Relaxed structures from a DFT study of ZnO (P63mc) with Si on 2.78% of the Zn sites (1.2×10²¹ cm⁻³); periodic array of neutral dopants, at the undoped r2SCAN lattice

They can include metastable forms, forms that only their symmetry keeps from distorting, and reference structures, such as a clean host or a free molecule. Many lattices were held, and may come from another functional.

A doped cell (36 O, 1 Si and 35 Zn atoms), relaxed in r2SCAN on the undoped crystal's lattice:
72
Lattice="9.7064 0 0 4.8532 8.406 0 0 0 10.4233" pbc="T T T"
Zn 6.434 1.88 0.008
Zn 9.745 1.88 0.011
Zn 4.847 4.63 0.011
Zn 11.333 4.63 0.009
Zn 8.09 4.67 0.03
Zn 6.502 7.498 0.01
Zn 9.677 7.497 0.01
Si 12.944 7.471 0.017
O 12.943 7.472 1.679
O 3.236 1.868 1.97
O 6.472 1.858 1.963
O 9.706 1.858 1.965
O 4.846 4.675 1.966
O 8.089 4.67 1.998
O 11.332 4.675 1.963
O 6.463 7.476 1.964
O 9.716 7.475 1.965
Zn 1.627 0.938 2.628
Zn 4.846 0.938 2.627
Zn 8.089 0.981 2.609
Zn 3.236 3.726 2.628
Zn 6.469 3.734 2.622
Zn 9.71 3.734 2.621
Zn 4.894 6.515 2.609
Zn 8.089 6.541 2.622
Zn 11.284 6.514 2.61
O 1.611 0.929 4.598
O 4.86 0.93 4.597
O 8.089 0.921 4.558
O 3.235 3.743 4.598
O 6.464 3.73 4.594
O 9.715 3.731 4.593
O 4.843 6.544 4.557
O 8.089 6.547 4.594
O 11.336 6.544 4.558
Zn 3.236 1.867 5.203
Zn 6.475 1.866 5.224
Zn 9.704 1.866 5.223
Zn 4.854 4.673 5.222
Zn 8.089 4.669 5.199
Zn 11.324 4.673 5.225
Zn 6.468 7.469 5.225
Zn 9.71 7.47 5.223
Zn 12.943 7.472 5.206
O 3.236 1.868 7.184
O 6.487 1.86 7.219
O 9.692 1.859 7.217
O 4.855 4.687 7.218
O 8.09 4.669 7.178
O 11.324 4.686 7.22
O 6.458 7.462 7.219
O 9.721 7.462 7.218
O 12.943 7.471 7.189
Zn 1.626 0.939 7.8
Zn 4.846 0.938 7.799
Zn 8.089 0.922 7.786
Zn 3.237 3.727 7.8
Zn 6.482 3.743 7.803
Zn 9.696 3.741 7.803
Zn 4.845 6.543 7.788
Zn 8.09 6.524 7.803
Zn 11.334 6.543 7.786
O 1.609 0.929 9.783
O 4.863 0.928 9.783
O 3.237 3.745 9.783
O 6.474 3.737 9.796
O 9.705 3.736 9.796
O 8.09 6.535 9.796
O 8.09 0.637 9.897
O 4.599 6.685 9.898
O 11.582 6.686 9.897
Zn 3.236 1.867 10.417
